Relaxed structures: Sc2ZrCo3

In Sc2ZrCo3, a fraction x of the Zr atoms was replaced by Hf. Every composition used one cell of 12 atoms with 2 of these sites, and the atoms and the lattice relaxed.

Sc4HfZrCo6 (I4/mmm), spin-polarized, relaxed in PBEsol:
{"group": "I4/mmm", "cell": {"a": 4.391, "c": 18.582}, "sites": [["Co", "4d", 0, 0.5, 0.25], ["Co", "8g", 0, 0.5, 0.0805], ["Hf", "2a", 0, 0, 0], ["Sc", "4e", 0, 0, 0.1679], ["Sc", "4e", 0, 0, 0.3315], ["Zr", "2b", 0, 0, 0.5]]}

Sc4HfZrCo6 (I4/mmm), spin-polarized, relaxed in r2SCAN+rVV10:
{"group": "I4/mmm", "cell": {"a": 4.449, "c": 18.891}, "sites": [["Co", "4d", 0, 0.5, 0.25], ["Co", "8g", 0, 0.5, 0.0806], ["Hf", "2a", 0, 0, 0], ["Sc", "4e", 0, 0, 0.1677], ["Sc", "4e", 0, 0, 0.3317], ["Zr", "2b", 0, 0, 0.5]]}

Sc4HfZrCo6 (I4/mmm), spin-polarized, relaxed in HSEsol:
{"group": "I4/mmm", "cell": {"a": 4.466, "c": 19.0}, "sites": [["Co", "4d", 0, 0.5, 0.25], ["Co", "8g", 0, 0.5, 0.0809], ["Hf", "2a", 0, 0, 0], ["Sc", "4e", 0, 0, 0.1674], ["Sc", "4e", 0, 0, 0.3322], ["Zr", "2b", 0, 0, 0.5]]}

Sc4HfZrCo6 (I4/mmm), spin-polarized, relaxed in HSE06:
{"group": "I4/mmm", "cell": {"a": 4.533, "c": 19.292}, "sites": [["Co", "4d", 0, 0.5, 0.25], ["Co", "8g", 0, 0.5, 0.081], ["Hf", "2a", 0, 0, 0], ["Sc", "4e", 0, 0, 0.1673], ["Sc", "4e", 0, 0, 0.3323], ["Zr", "2b", 0, 0, 0.5]]}

Sc2HfCo3 (P4/mmm), spin-polarized, relaxed in r2SCAN:
{"group": "P4/mmm", "cell": {"a": 3.148, "c": 9.46}, "sites": [["Co", "1d", 0.5, 0.5, 0.5], ["Co", "2h", 0.5, 0.5, 0.16], ["Hf", "1a", 0, 0, 0], ["Sc", "2g", 0, 0, 0.3352]]}

Sc2HfCo3 (P4/mmm), spin-polarized, relaxed in PBEsol:
{"group": "P4/mmm", "cell": {"a": 3.098, "c": 9.281}, "sites": [["Co", "1d", 0.5, 0.5, 0.5], ["Co", "2h", 0.5, 0.5, 0.1604], ["Hf", "1a", 0, 0, 0], ["Sc", "2g", 0, 0, 0.336]]}

Sc2HfCo3 (P4/mmm), spin-polarized, relaxed in HSEsol:
{"group": "P4/mmm", "cell": {"a": 3.151, "c": 9.473}, "sites": [["Co", "1d", 0.5, 0.5, 0.5], ["Co", "2h", 0.5, 0.5, 0.161], ["Hf", "1a", 0, 0, 0], ["Sc", "2g", 0, 0, 0.3347]]}

Sc2HfCo3 (P4/mmm), spin-polarized, relaxed in HSE06:
{"group": "P4/mmm", "cell": {"a": 3.199, "c": 9.619}, "sites": [["Co", "1d", 0.5, 0.5, 0.5], ["Co", "2h", 0.5, 0.5, 0.1611], ["Hf", "1a", 0, 0, 0], ["Sc", "2g", 0, 0, 0.3345]]}
